Relaxed structures: CeCoGe3

The outermost plane of Ce on both faces of a (100) film of CeCoGe3 was replaced by Y, La or Lu. The film has 25 atoms in its cell. They relaxed, at the in-plane lattice that an earlier step gave it.

A (100) film of CeCoGe3, about 11 Å thick, relaxed in PBEsol:
25
Lattice="9.6328 0 0 0 4.2535 0 0 0 21.507" pbc="T T F"
Ge 2.461 0 6.392
Ge 7.264 0 6.399
Ge 8.933 2.127 6.372
Co 1.55 2.127 6.694
Ce 4.811 2.127 6.697
Ce 0.043 0 8.587
Ge 4.232 0 8.621
Ge 7.392 2.127 8.582
Co 6.49 0 8.651
Ge 2.564 2.127 8.669
Ge 2.548 0 10.753
Ge 7.385 0 10.753
Co 1.671 2.127 10.753
Ce 4.895 2.127 10.753
Ge 9.067 2.127 10.753
Ge 2.564 2.127 12.838
Ce 0.043 0 12.92
Ge 4.232 0 12.886
Co 6.49 0 12.856
Ge 7.392 2.127 12.925
Co 1.55 2.127 14.813
Ce 4.811 2.127 14.81
Ge 2.461 0 15.115
Ge 7.264 0 15.108
Ge 8.933 2.127 15.135

A (100) film of CeCoGe3, about 11 Å thick, relaxed in r2SCAN:
25
Lattice="9.6328 0 0 0 4.2535 0 0 0 21.507" pbc="T T F"
Ge 2.438 0 6.311
Ge 8.941 2.127 6.304
Ge 7.281 0 6.351
Ce 4.793 2.127 6.64
Co 1.552 2.127 6.659
Ge 7.4 2.127 8.546
Ce 0.037 0 8.556
Ge 4.235 0 8.589
Co 6.497 0 8.629
Ge 2.556 2.127 8.646
Ge 2.56 0 10.753
Ge 7.383 0 10.753
Co 1.68 2.127 10.753
Ce 4.891 2.127 10.753
Ge 9.07 2.127 10.753
Ge 4.235 0 12.918
Co 6.497 0 12.878
Ge 2.556 2.127 12.861
Ce 0.037 0 12.951
Ge 7.4 2.127 12.961
Co 1.552 2.127 14.848
Ce 4.793 2.127 14.867
Ge 2.438 0 15.196
Ge 7.281 0 15.156
Ge 8.941 2.127 15.203

A (100) film of CeCoGe3, about 11 Å thick, with Y for the outermost Ce, spin-polarized, relaxed in PBEsol:
25
Lattice="9.6328 0 0 0 4.2535 0 0 0 21.7647" pbc="T T F"
Ge 7.274 0 6.537
Ge 8.953 2.127 6.482
Ge 2.491 0 6.554
Co 1.565 2.127 6.803
Y 4.815 2.127 6.917
Ce 0.035 0 8.712
Ge 7.384 2.127 8.671
Ge 4.224 0 8.768
Co 6.477 0 8.783
Ge 2.545 2.127 8.797
Ge 2.532 0 10.882
Ge 7.378 0 10.882
Co 1.655 2.127 10.882
Ce 4.903 2.127 10.882
Ge 9.049 2.127 10.882
Ge 4.224 0 12.997
Co 6.477 0 12.982
Ge 2.545 2.127 12.968
Ce 0.035 0 13.052
Ge 7.384 2.127 13.094
Y 4.815 2.127 14.847
Co 1.565 2.127 14.962
Ge 2.491 0 15.211
Ge 7.274 0 15.227
Ge 8.953 2.127 15.283
